Relaxed structures: MnNiP

Biaxial strain was applied to MnNiP in the (11-20) plane. Positive strain is tensile. Indices refer to the conventional cell of the ordered crystal (P-62m). The atoms and the rest of the lattice relaxed, so that the only stress is the imposed one.

MnNiP (P-62m), -1.6% biaxial strain in the (11-20) plane, spin-polarized, relaxed in PBEsol (VASP):
{"group": "Amm2", "cell": {"a": 3.349, "b": 9.853, "c": 5.874}, "sites": [["Mn", "2a", 0, 0, 0.3989], ["Mn", "4d", 0, 0.2012, 0.8026], ["Ni", "2b", 0.5, 0, 0.7421], ["Ni", "4e", 0.5, 0.1286, 0.1289], ["P", "2a", 0, 0, 0.9997], ["P", "4e", 0.5, 0.1659, 0.4982]]}

MnNiP (P-62m), -0.8% biaxial strain in the (11-20) plane, spin-polarized, relaxed in PBEsol (VASP):
{"group": "Amm2", "cell": {"a": 3.377, "b": 9.933, "c": 5.826}, "sites": [["Mn", "2a", 0, 0, 0.3994], ["Mn", "4d", 0, 0.2005, 0.8013], ["Ni", "2b", 0.5, 0, 0.7426], ["Ni", "4e", 0.5, 0.1286, 0.1287], ["P", "2a", 0, 0, 0], ["P", "4e", 0.5, 0.1663, 0.499]]}

MnNiP (P-62m), +0.8% biaxial strain in the (11-20) plane, spin-polarized, relaxed in PBEsol (VASP):
{"group": "Amm2", "cell": {"a": 3.431, "b": 10.094, "c": 5.74}, "sites": [["Mn", "2a", 0, 0, 0.5999], ["Mn", "4d", 0, 0.1994, 0.201], ["Ni", "2b", 0.5, 0, 0.2568], ["Ni", "4e", 0.5, 0.1286, 0.8716], ["P", "2a", 0, 0, 0.0002], ["P", "4e", 0.5, 0.167, 0.499]]}

MnNiP (P-62m), +1.6% biaxial strain in the (11-20) plane, spin-polarized, relaxed in PBEsol (VASP):
{"group": "Amm2", "cell": {"a": 3.458, "b": 10.174, "c": 5.701}, "sites": [["Mn", "2a", 0, 0, 0.5995], ["Mn", "4d", 0, 0.1988, 0.202], ["Ni", "2b", 0.5, 0, 0.2568], ["Ni", "4e", 0.5, 0.1285, 0.8716], ["P", "2a", 0, 0, 0.0007], ["P", "4e", 0.5, 0.1675, 0.4979]]}

MnNiP (P-62m), +1.6% biaxial strain in the (11-20) plane, other dimensions held, spin-polarized, relaxed in PBEsol (VASP):
{"group": "Amm2", "cell": {"a": 3.458, "b": 10.174, "c": 5.781}, "sites": [["Mn", "2a", 0, 0, 0.6008], ["Mn", "4d", 0, 0.1988, 0.2007], ["Ni", "2b", 0.5, 0, 0.2573], ["Ni", "4e", 0.5, 0.1289, 0.8712], ["P", "2a", 0, 0, 0.0002], ["P", "4e", 0.5, 0.167, 0.4989]]}
